Relaxed structures: La2Pt5Si2

In La2Pt5Si2, every La atom was replaced by Gd or Er. Each began in the structure of La2Pt5Si2, and the atoms and the lattice relaxed within its symmetry.

La2Pt5Si2 (P4/mmm), relaxed in optB86b-vdW+U (VASP):
{"group": "P4/mmm", "cell": {"a": 4.341, "c": 8.879}, "sites": [["La", "1a", 0, 0, 0], ["La", "1b", 0, 0, 0.5], ["Pt", "1c", 0.5, 0.5, 0], ["Pt", "4i", 0, 0.5, 0.2366], ["Si", "2h", 0.5, 0.5, 0.36]]}

La2Pt5Si2 (P4/mmm), relaxed in TM (VASP):
{"group": "P4/mmm", "cell": {"a": 4.27, "c": 8.955}, "sites": [["La", "1a", 0, 0, 0], ["La", "1b", 0, 0, 0.5], ["Pt", "1c", 0.5, 0.5, 0], ["Pt", "4i", 0, 0.5, 0.2347], ["Si", "2h", 0.5, 0.5, 0.3633]]}

La2Pt5Si2 (P4/mmm), relaxed in HSE06 (our DFT code):
{"group": "P4/mmm", "cell": {"a": 4.325, "c": 8.907}, "sites": [["La", "1a", 0, 0, 0], ["La", "1b", 0, 0, 0.5], ["Pt", "1c", 0.5, 0.5, 0], ["Pt", "4i", 0, 0.5, 0.2362], ["Si", "2h", 0.5, 0.5, 0.3581]]}

Gd2Pt5Si2 (P4/mmm), spin-polarized, relaxed in optB86b-vdW+U (VASP):
{"group": "P4/mmm", "cell": {"a": 4.186, "c": 8.959}, "sites": [["Gd", "1a", 0, 0, 0], ["Gd", "1b", 0, 0, 0.5], ["Pt", "1c", 0.5, 0.5, 0], ["Pt", "4i", 0, 0.5, 0.2343], ["Si", "2h", 0.5, 0.5, 0.3688]]}

Gd2Pt5Si2 (P4/mmm), spin-polarized, relaxed in r2SCAN (VASP):
{"group": "P4/mmm", "cell": {"a": 4.188, "c": 8.938}, "sites": [["Gd", "1a", 0, 0, 0], ["Gd", "1b", 0, 0, 0.5], ["Pt", "1c", 0.5, 0.5, 0], ["Pt", "4i", 0, 0.5, 0.2349], ["Si", "2h", 0.5, 0.5, 0.3676]]}

Gd2Pt5Si2 (P4/mmm), spin-polarized, relaxed in TM (VASP):
{"group": "P4/mmm", "cell": {"a": 4.129, "c": 8.966}, "sites": [["Gd", "1a", 0, 0, 0], ["Gd", "1b", 0, 0, 0.5], ["Pt", "1c", 0.5, 0.5, 0], ["Pt", "4i", 0, 0.5, 0.2326], ["Si", "2h", 0.5, 0.5, 0.3703]]}

Gd2Pt5Si2 (P4/mmm), spin-polarized, relaxed in HSE06 (our DFT code):
{"group": "P4/mmm", "cell": {"a": 4.178, "c": 8.942}, "sites": [["Gd", "1a", 0, 0, 0], ["Gd", "1b", 0, 0, 0.5], ["Pt", "1c", 0.5, 0.5, 0], ["Pt", "4i", 0, 0.5, 0.2344], ["Si", "2h", 0.5, 0.5, 0.3671]]}
